Crystal record: Pb2Ti2P3F3 (Pmmm)

The starting structure is that of PbTiO3 (P4mm), with O replaced by equal parts of P and F in one ordered arrangement.

How was it computed?
The geometry is from PBEsol (VASP, 520 eV cutoff) under symmetry constraints. Values from the machine-learned potential SevenNet-0 follow a separate relaxation.

Computing times, on virtual CPUs of a shared server
Method | k-points | One run
PBEsol (VASP) | 8×6×3 | 5.6 min on 1 CPU
SevenNet-0 | n/a | under 1 s on 1 CPU
One run is the wall time to compute the 10-atom cell from scratch, at fixed geometry with those k-points, plus any analysis of its bands, orbitals and charges, which differs between methods.

The density of states is a broadened average over interpolated bands, and can be 20% or more from the value at the Fermi level itself. The formation energy's elemental references include orthorhombic P.

Where are the atoms?
Orthorhombic, Pmmm (No. 47), with a = 3.925 Å, b = 4.951 Å, c = 8.923 Å
F 1e (0, 1/2, 0), 2t (1/2, 1/2, 0.202)
P 2q (0, 0, 0.235), 1g (0, 1/2, 1/2)
Ti 2r (0, 1/2, 0.236)
Pb 1b (1/2, 0, 0), 1d (1/2, 0, 1/2)

What is known of its stability?
At 0 K, SevenNet-0 finds it unstable, with imaginary vibration in a supercell of 40 atoms (down to 58i cm⁻¹).

What does the calculation predict?
Method | Formation energy (eV/atom) | Volume per atom (Å³) | Bulk modulus (GPa) | Density of states at E_F (states/eV per atom)
PBEsol | −1.359 | 17.34 | n/a | 0.48
SevenNet-0 | −1.436 | 17.60 | 89 | n/a

It has no band gap in PBEsol, and the states at the Fermi level are mainly Ti d.